Relaxed structures: AuAg2Zn

In AuAg2Zn, a fraction x of the Au atoms was replaced by Cd. Every composition used one cell of 12 atoms with 3 of these sites, and the atoms and the lattice relaxed.

AuAg2Zn (C2/m), relaxed in r2SCAN (our DFT code):
{"group": "C2/m", "cell": {"a": 5.613, "b": 5.616, "c": 4.189, "beta": 90.25}, "sites": [["Ag", "4f", 0.25, 0.25, 0.5], ["Au", "2a", 0, 0, 0], ["Zn", "2b", 0, 0.5, 0]]}

AuAg2Zn (C2/m), relaxed in PBEsol (our DFT code):
{"group": "C2/m", "cell": {"a": 5.576, "b": 5.587, "c": 4.118, "beta": 90.29}, "sites": [["Ag", "4f", 0.25, 0.25, 0.5], ["Au", "2a", 0, 0, 0], ["Zn", "2b", 0, 0.5, 0]]}

AuAg2Zn (C2/m), relaxed in SOGGA (VASP):
{"group": "C2/m", "cell": {"a": 5.552, "b": 5.564, "c": 4.09, "beta": 90.3}, "sites": [["Ag", "4f", 0.25, 0.25, 0.5], ["Au", "2a", 0, 0, 0], ["Zn", "2b", 0, 0.5, 0]]}

AuAg2Zn (C2/m), relaxed in HSE12s (our DFT code):
{"group": "C2/m", "cell": {"a": 5.67, "b": 5.679, "c": 4.209, "beta": 90.29}, "sites": [["Ag", "4f", 0.25, 0.25, 0.5], ["Au", "2a", 0, 0, 0], ["Zn", "2b", 0, 0.5, 0]]}

AuAg2Zn (C2/m), relaxed in HSE06 (our DFT code):
{"group": "C2/m", "cell": {"a": 5.66, "b": 5.67, "c": 4.196, "beta": 90.3}, "sites": [["Ag", "4f", 0.25, 0.25, 0.5], ["Au", "2a", 0, 0, 0], ["Zn", "2b", 0, 0.5, 0]]}

AuAg2Zn (C2/m), relaxed in LDA (SIESTA):
{"group": "C2/m", "cell": {"a": 5.502, "b": 5.503, "c": 4.105, "beta": 90.2}, "sites": [["Ag", "4f", 0.25, 0.25, 0.5], ["Au", "2a", 0, 0, 0], ["Zn", "2b", 0, 0.5, 0]]}

CdAu2Ag6Zn3 (C2/m), relaxed in PBEsol (our DFT code):
{"group": "C2/m", "cell": {"a": 9.913, "b": 5.654, "c": 6.968, "beta": 91.01}, "sites": [["Ag", "4e", 0.25, 0.25, 0], ["Ag", "8j", 0.0815, 0.2504, 0.6671], ["Au", "4i", 0.1673, 0.5, 0.3311], ["Cd", "2a", 0, 0, 0], ["Zn", "2b", 0, 0.5, 0], ["Zn", "4i", 0.173, 0, 0.3443]]}

CdAu2Ag6Zn3 (C2/m), relaxed in SOGGA (VASP):
{"group": "C2/m", "cell": {"a": 9.863, "b": 5.629, "c": 6.935, "beta": 90.98}, "sites": [["Ag", "4e", 0.25, 0.25, 0], ["Ag", "8j", 0.0819, 0.2505, 0.6665], ["Au", "4i", 0.1671, 0.5, 0.3309], ["Cd", "2a", 0, 0, 0], ["Zn", "2b", 0, 0.5, 0], ["Zn", "4i", 0.1725, 0, 0.3432]]}

CdAu2Ag6Zn3 (C2/m), relaxed in HSE12s (our DFT code):
{"group": "C2/m", "cell": {"a": 10.158, "b": 5.745, "c": 7.102, "beta": 91.71}, "sites": [["Ag", "4e", 0.25, 0.25, 0], ["Ag", "8j", 0.0818, 0.2506, 0.6667], ["Au", "4i", 0.1667, 0.5, 0.3299], ["Cd", "2a", 0, 0, 0], ["Zn", "2b", 0, 0.5, 0], ["Zn", "4i", 0.1739, 0, 0.3474]]}

CdAu2Ag6Zn3 (C2/m), relaxed in HSE06 (our DFT code):
{"group": "C2/m", "cell": {"a": 10.129, "b": 5.735, "c": 7.085, "beta": 91.62}, "sites": [["Ag", "4e", 0.25, 0.25, 0], ["Ag", "8j", 0.0818, 0.2505, 0.6668], ["Au", "4i", 0.1667, 0.5, 0.33], ["Cd", "2a", 0, 0, 0], ["Zn", "2b", 0, 0.5, 0], ["Zn", "4i", 0.1738, 0, 0.347]]}

CdAu2Ag6Zn3 (C2/m), relaxed in LDA (SIESTA):
{"group": "C2/m", "cell": {"a": 9.822, "b": 5.576, "c": 6.886, "beta": 91.38}, "sites": [["Ag", "4e", 0.25, 0.25, 0], ["Ag", "8j", 0.0816, 0.2501, 0.6673], ["Au", "4i", 0.1672, 0.5, 0.3314], ["Cd", "2a", 0, 0, 0], ["Zn", "2b", 0, 0.5, 0], ["Zn", "4i", 0.172, 0, 0.342]]}

Cd2AuAg6Zn3 (C2/m), relaxed in PBEsol (our DFT code):
{"group": "C2/m", "cell": {"a": 9.857, "b": 5.716, "c": 7.032, "beta": 90.37}, "sites": [["Ag", "4e", 0.25, 0.25, 0], ["Ag", "8j", 0.0845, 0.2499, 0.3327], ["Au", "2a", 0, 0, 0], ["Cd", "4i", 0.1668, 0.5, 0.6632], ["Zn", "2b", 0, 0.5, 0], ["Zn", "4i", 0.1609, 0, 0.6785]]}

Cd2AuAg6Zn3 (C2/m), relaxed in HSE06 (our DFT code):
{"group": "C2/m", "cell": {"a": 10.035, "b": 5.819, "c": 7.169, "beta": 90.51}, "sites": [["Ag", "4e", 0.25, 0.25, 0], ["Ag", "8j", 0.0843, 0.2499, 0.332], ["Au", "2a", 0, 0, 0], ["Cd", "4i", 0.1671, 0.5, 0.662], ["Zn", "2b", 0, 0.5, 0], ["Zn", "4i", 0.1599, 0, 0.6808]]}

CdAg2Zn (C2/m), relaxed in r2SCAN (our DFT code):
{"group": "C2/m", "cell": {"a": 6.036, "b": 6.033, "c": 3.779, "beta": 90.24}, "sites": [["Ag", "4f", 0.25, 0.25, 0.5], ["Cd", "2a", 0, 0, 0], ["Zn", "2b", 0, 0.5, 0]]}

CdAg2Zn (C2/m), relaxed in PBEsol (our DFT code):
{"group": "C2/m", "cell": {"a": 5.972, "b": 5.97, "c": 3.75, "beta": 90.24}, "sites": [["Ag", "4f", 0.25, 0.25, 0.5], ["Cd", "2a", 0, 0, 0], ["Zn", "2b", 0, 0.5, 0]]}

CdAg2Zn (C2/m), relaxed in HSE06 (our DFT code):
{"group": "C2/m", "cell": {"a": 6.163, "b": 6.14, "c": 3.739, "beta": 90.32}, "sites": [["Ag", "4f", 0.25, 0.25, 0.5], ["Cd", "2a", 0, 0, 0], ["Zn", "2b", 0, 0.5, 0]]}
